Tetragonal KZn4Sb3 from first principles

This crystal was modelled from KMg4Sb3 (P4/mmm) by replacing Mg by Zn.

We optimised the atoms and lattice with plane-wave r2SCAN in our DFT code, keeping the symmetry. For comparison we relaxed it with the hybrid HSE06 (our DFT code), PBEsol (our DFT code) and the machine-learned potential MACE-MPA-0.

Computing times, on virtual CPUs of a shared AMD EPYC server
Method | k-points | One run
r2SCAN (our DFT code) | 8×8×3 | 44 s on 1 CPU
r2SCAN (VASP) | 8×8×3 | not given
PBEsol (our DFT code) | 8×8×3 | 28 s on 1 CPU
MS0 (VASP) | 8×8×3 | not given
HSE06 (our DFT code) | 8×8×3 | 51 s on 6 CPUs
MACE-MPA-0 | n/a | under 1 s on 1 CPU
One run is the wall time to compute the 8-atom cell from scratch, at fixed geometry with those k-points, plus any analysis of its bands, orbitals and charges, which differs between methods.

HSE06 tends to make a metal's bands too wide and its moments too large, so a GGA is often nearer to measurement. The density of states is a broadened average over interpolated bands, and can be 20% or more from the value at the Fermi level itself.

Tetragonal, P4/mmm (No. 123), with a = 4.387 Å, c = 10.961 Å
Zn 4i (0, 1/2, 0.3407)
K 1a (0, 0, 0)
Sb 1b (0, 0, 1/2), 2h (1/2, 1/2, 0.2006)

Property | Method and value
Formation energy (eV/atom) | r2SCAN gives −0.207, HSE06 gives −0.228, PBEsol gives −0.105, MACE-MPA-0 gives −0.154
Volume per atom (Å³) | r2SCAN gives 26.37, HSE06 gives 26.91, PBEsol gives 25.54, MACE-MPA-0 gives 27.27
Bulk modulus (GPa) | HSE06 gives 27, PBEsol gives 28, MACE-MPA-0 gives 25
Density of states at E_F (states/eV per atom) | r2SCAN gives 0.12, HSE06 gives 0.08, PBEsol gives 0.12
Shear modulus (GPa) | HSE06 gives 8, PBEsol gives 6, MACE-MPA-0 gives 5
Debye temperature from elasticity (K) | HSE06 gives 143, PBEsol gives 124, MACE-MPA-0 gives 107
Highest phonon at Γ (cm⁻¹) | HSE06 gives 191, PBEsol gives 187, MACE-MPA-0 gives 171

It has no band gap in r2SCAN, and the states at the Fermi level are mainly Sb p and Zn s. It has none in HSE06 either.

At 0 K, PBEsol finds it unstable, with imaginary vibration at the zone centre (down to 48i cm⁻¹).